Relaxed structures: Ge5Si

One point defect at a time was put into strained Ge5Si: Si vacancy; Ge vacancy (next to 4 Ge); Ge interstitial. The perfect cell has 30 atoms. Its lattice was held, and the atoms relaxed.

Ge5Si (Cm), under +1% of biaxial strain in the (001) plane, relaxed in SCAN (VASP):
{"group": "Cm", "cell": {"a": 6.887, "b": 12.086, "c": 4.036, "beta": 125.88}, "sites": [["Ge", "2a", 0.2418, 0.5, 0.7416], ["Ge", "4b", 0.0001, 0.1662, 0.0003], ["Ge", "4b", 0.2539, 0.164, 0.7538], ["Si", "2a", 0.0001, 0.5, 0.0001]]}

A neutral Si vacancy in Ge5Si (Cm), under +1% of biaxial strain in the (001) plane, 30-atom cell, relaxed in PBEsol (GPAW):
29
Lattice="6.0429 -6.0539 2.7943 -6.0429 -6.0539 2.7943 0 -8.0722 -5.5893" pbc="T T T"
Ge -1.71 -10.092 -3.906
Ge 1.71 -10.092 -3.906
Si 0 -14.103 -2.801
Ge -4.051 -14.197 -2.722
Ge 4.051 -14.197 -2.722
Si 0 -6.098 -2.746
Ge 0 -11.908 -1.666
Ge 0 -8.323 -1.706
Ge 0 -16.136 -1.453
Ge -4.076 -12.102 -1.369
Ge 4.076 -12.102 -1.369
Ge 0 -4.06 -1.371
Ge -1.966 -12.07 -0.064
Ge 1.966 -12.07 -0.064
Ge -1.954 -8.075 -0.112
Ge 1.954 -8.075 -0.112
Ge -2.055 -16.148 -0.024
Ge 2.055 -16.148 -0.024
Ge -2.008 -3.973 0.091
Ge 2.008 -3.973 0.091
Ge -1.956 -14.124 1.396
Ge 1.956 -14.124 1.396
Ge -2.009 -10.052 1.398
Ge 2.009 -10.052 1.398
Ge -1.988 -6.09 1.404
Ge 1.988 -6.09 1.404
Si 0 -14.13 2.824
Si 0 -10.078 2.77
Ge 0 -12.093 4.176

A neutral Ge vacancy (next to 4 Ge) in Ge5Si (Cm), under +1% of biaxial strain in the (001) plane, 30-atom cell, relaxed in PBEsol (GPAW):
29
Lattice="6.0429 -6.0539 2.7943 -6.0429 -6.0539 2.7943 0 -8.0722 -5.5893" pbc="T T T"
Ge -1.993 -10.073 -4.15
Ge 1.987 -10.121 -4.172
Si 0.055 -6.046 -2.805
Ge -4.033 -14.072 -2.707
Si -0.017 -14.092 -2.723
Si -0.021 -10.137 -2.741
Ge -0.02 -16.181 -1.454
Ge -0.025 -4.022 -1.455
Ge 4.081 -12.077 -1.387
Ge -0.01 -8.068 -1.434
Ge -3.807 -12.106 -1.152
Ge -0.202 -12.114 -1.25
Ge 2.07 -4.035 -0.097
Ge -2.013 -16.065 0.015
Ge 1.981 -12.105 -0.023
Ge -2.01 -8.177 0.038
Ge 2.048 -8.029 -0.047
Ge -2.008 -4.053 0.033
Ge 2.011 -16.207 0.056
Ge -1.983 -13.854 1.234
Ge -1.988 -10.435 1.169
Ge 1.995 -14.126 1.42
Ge 2.008 -10.088 1.409
Ge 1.948 -6.011 1.406
Ge -1.997 -6.116 1.469
Si -0.033 -14.075 2.746
Si -0.06 -10.101 2.698
Ge 4.025 -6.026 2.769
Ge 0.022 -12.07 4.14

A neutral Ge interstitial in Ge5Si (Cm), under +1% of biaxial strain in the (001) plane, 30-atom cell, relaxed in PBEsol (GPAW):
31
Lattice="6.0429 -6.0539 2.7943 -6.0429 -6.0539 2.7943 0 -8.0722 -5.5893" pbc="T T T"
Ge -2.043 -10.088 -4.213
Ge 1.903 -10.112 -4.177
Si -0.08 -6.061 -2.864
Si -0.078 -10.127 -2.848
Ge -4.117 -13.982 -2.739
Ge 0.048 -8.093 -1.586
Ge -0.077 -16.132 -1.481
Ge -0.062 -12.115 -1.503
Ge -0.123 -4.072 -1.492
Ge 3.988 -12.112 -1.431
Ge -4.115 -11.952 -1.345
Ge 1.942 -16.109 -0.087
Ge 1.939 -12.073 -0.078
Ge -1.959 -8.053 -0.147
Ge 1.956 -8.122 -0.056
Ge -2.069 -16.167 -0.05
Ge -2.042 -12.102 -0.046
Ge 1.925 -4.197 0.039
Ge -2.108 -4.016 -0.04
Ge -2.088 -14.137 1.332
Ge 1.918 -14.093 1.311
Ge -2.019 -10.1 1.374
Ge 1.902 -10.101 1.372
Ge -4.089 -8.087 1.409
Ge -2.036 -6.021 1.383
Ge 1.912 -6.206 1.461
Si -0.114 -14.123 2.704
Si -0.051 -10.046 2.754
Si -0.078 -6.063 2.772
Ge 3.977 -6.062 2.772
Ge -0.102 -12.064 4.094

A neutral Ge interstitial in Ge5Si (Cm), under +1% of biaxial strain in the (001) plane, 30-atom cell, relaxed in SCAN (VASP):
31
Lattice="6.0429 -6.054 2.79 -6.0429 -6.054 2.79 0 -8.072 -5.5799" pbc="T T T"
Ge -2.045 -10.085 -4.205
Ge 1.902 -10.115 -4.156
Si -0.077 -6.061 -2.859
Si -0.083 -10.12 -2.84
Ge -4.112 -13.992 -2.746
Ge 0.037 -8.089 -1.579
Ge -0.076 -16.131 -1.484
Ge -0.063 -12.113 -1.504
Ge -0.126 -4.068 -1.498
Ge 3.991 -12.113 -1.426
Ge -4.121 -11.966 -1.351
Ge 1.94 -16.111 -0.081
Ge -2.048 -12.11 -0.05
Ge 1.939 -12.072 -0.076
Ge -1.97 -8.051 -0.142
Ge 1.953 -8.123 -0.061
Ge -2.065 -16.165 -0.045
Ge 1.92 -4.192 0.034
Ge -2.107 -4.011 -0.045
Ge -2.082 -14.138 1.337
Ge 1.907 -14.092 1.312
Ge -2.01 -10.109 1.369
Ge 1.896 -10.099 1.37
Ge -4.057 -8.093 1.429
Ge 1.91 -6.201 1.449
Ge -2.023 -6.012 1.379
Si -0.111 -14.119 2.706
Si -0.052 -10.051 2.753
Si -0.07 -6.061 2.765
Ge 3.97 -6.059 2.766
Ge -0.109 -12.068 4.087
